Relaxed structures: PtSi

Films of PtSi with (100) faces were cut to different thicknesses. Each has the bulk's composition, and bare surfaces. The in-plane lattice was held at the bulk's, and all atoms relaxed.

The (100) surface of PtSi (Pnma), 5.7 Å film, relaxed in PBE (VASP):
8
Lattice="3.6355 0 0 0 5.9781 0 0 0 17.8445" pbc="T T F"
Si 2.727 5.506 6.61
Pt 0.909 4.203 7.391
Pt 2.727 1.756 7.567
Si 0.909 0.491 8.502
Si 2.727 3.48 9.343
Pt 0.909 4.745 10.277
Pt 2.727 1.214 10.454
Si 0.909 2.517 11.234

The (100) surface of PtSi (Pnma), 8.5 Å film, relaxed in PBE (VASP):
12
Lattice="3.6355 0 0 0 5.9781 0 0 0 20.6736" pbc="T T F"
Si 2.727 5.416 6.612
Pt 0.909 4.123 7.44
Pt 2.727 1.691 7.553
Si 0.909 0.453 8.416
Si 2.727 3.445 9.293
Pt 0.909 4.821 10.255
Pt 2.727 1.157 10.419
Si 0.909 2.533 11.381
Si 2.727 5.525 12.258
Pt 0.909 4.287 13.12
Pt 2.727 1.855 13.233
Si 0.909 0.562 14.061

The (100) surface of PtSi (Pnma), 11.3 Å film, relaxed in PBE (VASP):
16
Lattice="3.6355 0 0 0 5.9781 0 0 0 23.5027" pbc="T T F"
Si 2.727 5.451 6.594
Pt 0.909 4.137 7.429
Pt 2.727 1.703 7.579
Si 0.909 0.451 8.416
Si 2.727 3.513 9.246
Pt 0.909 4.886 10.293
Pt 2.727 1.205 10.416
Si 0.909 2.565 11.286
Si 2.727 5.554 12.217
Pt 0.909 4.194 13.087
Pt 2.727 1.897 13.209
Si 0.909 0.524 14.257
Si 2.727 3.441 15.087
Pt 0.909 4.692 15.924
Pt 2.727 1.148 16.074
Si 0.909 2.462 16.909
